Relaxed structures: ZrO2

The amount of F in strained ZrO2 was varied, by putting it in place of one O atom in cells of 24, 12 and 6 atoms. In each cell the atoms and the lattice normal to the strained plane relaxed.

ZrO2 (P42/mnm), under +1% of biaxial strain in the (001) plane, relaxed in PBEsol (VASP):
{"group": "P4_2/mnm", "cell": {"a": 4.902, "c": 3.223}, "sites": [["O", "4f", 0.1945, 0.8055, 0.5], ["Zr", "2a", 0, 0, 0]]}

F substituting for O in ZrO2 (P42/mnm), under +1% of biaxial strain in the (001) plane, 6.25% F, relaxed in PBEsol (VASP):
{"group": "Imm2", "cell": {"a": 6.933, "b": 12.939, "c": 6.933}, "sites": [["F", "2b", 0, 0.5, 0.7999], ["O", "2a", 0, 0, 0.1975], ["O", "2a", 0, 0, 0.8016], ["O", "2b", 0, 0.5, 0.1845], ["O", "4d", 0, 0.2477, 0.1997], ["O", "4d", 0, 0.2501, 0.8059], ["O", "8e", 0.1934, 0.3765, 0.5001], ["O", "8e", 0.1971, 0.1248, 0.4995], ["Zr", "2a", 0, 0, 0.4984], ["Zr", "2b", 0, 0.5, 0.4749], ["Zr", "4d", 0, 0.1217, 0.9991], ["Zr", "4d", 0, 0.2499, 0.5062], ["Zr", "4d", 0, 0.3652, 0.0114]]}

F substituting for O in ZrO2 (P42/mnm), under +1% of biaxial strain in the (001) plane, 12.5% F, spin-polarized, relaxed in PBEsol (VASP):
12
Lattice="-4.9022 0 3.2508 0 -4.9022 3.2508 4.9022 0 3.2508" pbc="T T T"
Zr 0.048 -0.048 0.101
O 1.013 -1.013 1.625
Zr 0.048 -0.048 3.149
O -1.493 -1.493 3.239
O 1.493 -3.409 3.263
O 3.409 -1.493 3.263
O -0.96 -3.943 4.876
Zr -2.402 -2.5 4.876
Zr 2.324 -2.324 4.876
O 0.914 -0.914 4.876
O 1.493 -3.409 6.49
F -0.984 -3.918 8.127

F substituting for O in ZrO2 (P42/mnm), under +1% of biaxial strain in the (001) plane, 25% F, spin-polarized, relaxed in PBEsol (VASP) (doubtful):
6
Lattice="0 0 3.2674 -4.9022 0 0 0 -4.9022 0" pbc="T T T"
O -3.402 -3.439 0
O -1.463 -1.5 0
Zr -4.83 -0.073 0
F -0.989 -3.913 1.634
Zr -2.532 -2.37 1.634
O -3.942 -0.96 1.634
